Computed properties of Bi10Te3 (R-3m)

The starting structure is a calculated one, made by putting other elements into a structure from the Materials Project or the Crystallography Open Database and relaxing it with the learned potential PET-OMat.

Method
The geometry is from r2SCAN+D3(BJ) (VASP, 450 eV cutoff) under symmetry constraints. Single-point runs followed with SG4 (VASP). Values from rev-vdW-DF2 (VASP) follow a separate relaxation.

Computing times, on virtual CPUs of a shared Intel Xeon server
Method | k-points | One run
r2SCAN+D3(BJ) (VASP) | 8×8×8 | 15 min on 16 CPUs
rev-vdW-DF2 (VASP) | 8×8×8 | 5.7 min on 16 CPUs
SG4 (VASP) | 8×8×8 | 4.7 min on 16 CPUs
One run is the wall time to compute the 13-atom cell from scratch, at fixed geometry with those k-points, plus any analysis of its bands, orbitals and charges, which differs between methods.

SG4 is a GGA for solids, built on the semiclassical atom's expansion to fourth order. The density of states is a broadened average over interpolated bands, and can be 20% or more from the value at the Fermi level itself.

Structure
{"space_group": "R-3m (No. 166, hexagonal axes)", "abc_angstrom": [4.484, 4.484, 78.769], "angles": [90, 90, 120], "sites": [["Te", "3a", 0, 0, 0], ["Te", "6c", 0, 0, 0.3797], ["Bi", "6c", 0, 0, 0.0783], ["Bi", "6c", 0, 0, 0.1511], ["Bi", "6c", 0, 0, 0.2343], ["Bi", "6c", 0, 0, 0.3082], ["Bi", "6c", 0, 0, 0.4638]]}

Properties
Formation energy (eV/atom): r2SCAN+D3(BJ) gives −0.103, rev-vdW-DF2 gives −0.089
Volume per atom (Å³): r2SCAN+D3(BJ) gives 35.17, rev-vdW-DF2 gives 35.34
Density of states within 0.4 eV of E_F (states/eV per atom): r2SCAN+D3(BJ) gives 0.15, rev-vdW-DF2 gives 0.20, SG4 gives 0.19

It has no band gap in r2SCAN+D3(BJ), and the states at the Fermi level are mainly Bi p.